Relaxed structures: BiO2

In BiO2, every O atom was replaced by S or Se. Each began in the structure of BiO2, and the atoms and the lattice relaxed within its symmetry.

BiS2 (C2/c), unstable to distortion according to a learned potential, relaxed in vdW-DF3-opt1 (Quantum ESPRESSO):
{"group": "C2/c", "cell": {"a": 12.323, "b": 7.082, "c": 7.249, "beta": 110.72}, "sites": [["Bi", "4d", 0.25, 0.25, 0.5], ["Bi", "4e", 0, 0.3508, 0.75], ["S", "8f", 0.0805, 0.0326, 0.6076], ["S", "8f", 0.1598, 0.4277, 0.1264]]}

BiS2 (C2/c), unstable to distortion according to a learned potential, relaxed in HSE06 (our DFT code):
{"group": "C2/c", "cell": {"a": 12.518, "b": 7.131, "c": 7.226, "beta": 111.07}, "sites": [["Bi", "4d", 0.25, 0.25, 0.5], ["Bi", "4e", 0, 0.3494, 0.75], ["S", "8f", 0.0786, 0.0365, 0.6037], ["S", "8f", 0.1571, 0.4352, 0.1289]]}

BiSe2 (Ibam), unstable to distortion according to a learned potential, relaxed in r2SCAN (our DFT code):
{"group": "Ibam", "cell": {"a": 5.828, "b": 7.611, "c": 15.245}, "sites": [["Bi", "4b", 0, 0.5, 0.25], ["Bi", "4c", 0, 0, 0], ["Se", "16k", 0.2325, 0.2506, 0.375]]}

BiSe2 (Ibam), unstable to distortion according to a learned potential, relaxed in PBEsol (our DFT code):
{"group": "Ibam", "cell": {"a": 5.736, "b": 7.564, "c": 15.166}, "sites": [["Bi", "4b", 0, 0.5, 0.25], ["Bi", "4c", 0, 0, 0], ["Se", "16k", 0.2313, 0.2504, 0.125]]}

BiSe2 (Ibam), unstable to distortion according to a learned potential, relaxed in vdW-DF3-opt1 (Quantum ESPRESSO):
{"group": "Ibam", "cell": {"a": 5.776, "b": 7.592, "c": 15.221}, "sites": [["Bi", "4b", 0, 0.5, 0.25], ["Bi", "4c", 0, 0, 0], ["Se", "16k", 0.2314, 0.2505, 0.375]]}

BiSe2 (Ibam), unstable to distortion according to a learned potential, relaxed in HSE06 (our DFT code):
{"group": "Ibam", "cell": {"a": 5.787, "b": 7.586, "c": 15.181}, "sites": [["Bi", "4b", 0, 0.5, 0.25], ["Bi", "4c", 0, 0, 0], ["Se", "16k", 0.2347, 0.2505, 0.375]]}

BiSe2 (Ibam), unstable to distortion according to a learned potential, relaxed in LDA (CP2K):
{"group": "Ibam", "cell": {"a": 5.696, "b": 7.548, "c": 15.172}, "sites": [["Bi", "4b", 0, 0.5, 0.25], ["Bi", "4c", 0, 0, 0], ["Se", "16k", 0.2248, 0.2501, 0.3749]]}
